Relaxed structures: Hf6PdGa2

Films of Hf6PdGa2 with (10-10) faces were cut to different thicknesses. Each has the bulk's composition, and bare surfaces. Indices refer to the conventional cell of the ordered crystal (P-62m). The in-plane lattice was held at the bulk's, and all atoms relaxed.

The (10-10) surface of Hf6PdGa2 (P-62m), 6.7 Å film, relaxed in r2SCAN:
9
Lattice="3.3486 0 0 0 7.8347 0 0 0 18.4" pbc="T T F"
Hf 0 2.299 6.554
Ga 1.674 0.005 7.026
Hf 1.674 4.835 7.175
Hf 1.674 1.979 9.2
Pd 0 4.146 9.2
Hf 0 7.019 9.2
Hf 1.674 4.835 11.225
Ga 1.674 0.005 11.374
Hf 0 2.299 11.845

The (10-10) surface of Hf6PdGa2 (P-62m), 6.7 Å film, relaxed in PBEsol:
9
Lattice="3.3079 0 0 0 7.786 0 0 0 18.4" pbc="T T F"
Hf 0 2.303 6.604
Ga 1.654 0.002 7.031
Hf 1.654 4.83 7.202
Hf 1.654 1.939 9.2
Pd 0 4.1 9.2
Hf 0 6.943 9.2
Hf 1.654 4.83 11.198
Ga 1.654 0.002 11.369
Hf 0 2.303 11.796

The (10-10) surface of Hf6PdGa2 (P-62m), 13.5 Å film, relaxed in r2SCAN:
18
Lattice="3.3486 0 0 0 7.8347 0 0 0 25.1428" pbc="T T F"
Hf 0 2.259 6.536
Ga 1.674 7.815 6.972
Hf 1.674 4.833 7.2
Pd 0 4.028 9.123
Hf 1.674 1.901 9.177
Hf 0 7.044 9.174
Hf 1.674 4.967 11.016
Ga 1.674 0.027 11.406
Hf 0 2.383 11.91
Hf 0 6.301 13.233
Ga 1.674 3.945 13.737
Hf 1.674 1.05 14.127
Pd 0 0.11 16.02
Hf 0 3.126 15.968
Hf 1.674 5.818 15.965
Hf 1.674 0.915 17.943
Ga 1.674 3.897 18.171
Hf 0 6.176 18.607

The (10-10) surface of Hf6PdGa2 (P-62m), 13.5 Å film, relaxed in PBEsol:
18
Lattice="3.3079 0 0 0 7.786 0 0 0 25.1428" pbc="T T F"
Hf 0 2.274 6.595
Ga 1.654 7.765 6.992
Hf 1.654 4.825 7.25
Hf 1.654 1.861 9.192
Pd 0 3.99 9.159
Hf 0 6.974 9.195
Hf 1.654 4.944 11.041
Ga 1.654 0.03 11.41
Hf 0 2.374 11.91
Hf 0 6.267 13.232
Ga 1.654 3.923 13.732
Hf 1.654 1.051 14.101
Hf 0 3.081 15.948
Pd 0 0.097 15.984
Hf 1.654 5.754 15.951
Hf 1.654 0.932 17.893
Ga 1.654 3.872 18.15
Hf 0 6.167 18.548

The (10-10) surface of Hf6PdGa2 (P-62m), 20.2 Å film, relaxed in r2SCAN:
27
Lattice="3.3486 0 0 0 7.8347 0 0 0 31.8857" pbc="T T F"
Hf 0 2.255 6.515
Ga 1.674 7.811 6.952
Hf 1.674 4.827 7.179
Pd 0 4.022 9.1
Hf 1.674 1.892 9.16
Hf 0 7.043 9.159
Hf 1.674 4.964 10.99
Ga 1.674 0.017 11.4
Hf 0 2.374 11.885
Hf 0 6.273 13.217
Ga 1.674 3.93 13.695
Hf 1.674 1.055 14.126
Pd 0 0.015 15.943
Hf 0 3.153 15.943
Hf 1.674 5.755 15.943
Hf 1.674 1.055 17.76
Ga 1.674 3.93 18.191
Hf 0 6.273 18.668
Hf 0 2.374 20.001
Ga 1.674 0.017 20.486
Hf 1.674 4.964 20.896
Hf 1.674 1.892 22.725
Hf 0 7.043 22.727
Pd 0 4.022 22.786
Hf 1.674 4.827 24.707
Ga 1.674 7.811 24.933
Hf 0 2.255 25.371

The (10-10) surface of Hf6PdGa2 (P-62m), 20.2 Å film, relaxed in PBEsol:
27
Lattice="3.3079 0 0 0 7.786 0 0 0 31.8857" pbc="T T F"
Hf 0 2.268 6.591
Ga 1.654 7.76 6.993
Hf 1.654 4.818 7.251
Hf 1.654 1.852 9.195
Pd 0 3.982 9.158
Hf 0 6.975 9.199
Hf 1.654 4.94 11.036
Ga 1.654 0.018 11.425
Hf 0 2.362 11.903
Hf 0 6.241 13.238
Ga 1.654 3.908 13.709
Hf 1.654 1.057 14.122
Pd 0 0.019 15.943
Hf 0 3.128 15.943
Hf 1.654 5.709 15.943
Hf 1.654 1.057 17.763
Ga 1.654 3.908 18.177
Hf 0 6.241 18.648
Hf 0 2.362 19.982
Ga 1.654 0.018 20.461
Hf 1.654 4.94 20.85
Hf 1.654 1.852 22.691
Pd 0 3.982 22.728
Hf 0 6.975 22.687
Hf 1.654 4.818 24.635
Ga 1.654 7.76 24.893
Hf 0 2.268 25.295
